Relaxed structures: HfTi5O6

In HfTi5O6, every Ti atom was replaced by Mn, Zr or Sn. Each began in the structure of HfTi5O6, and the atoms and the lattice relaxed within its symmetry.

HfZr5O6 (P-6), held on the lattice of HfTi5O6, relaxed in PBEsol (VASP):
{"group": "P-6", "cell": {"a": 5.01, "c": 5.794}, "sites": [["Hf", "1e", "2/3", "1/3", 0], ["O", "6l", 0.412, 0.0027, 0.2477], ["Zr", "1c", "1/3", "2/3", 0], ["Zr", "1d", "1/3", "2/3", 0.5], ["Zr", "1f", "2/3", "1/3", 0.5], ["Zr", "2g", 0, 0, 0.2492]]}
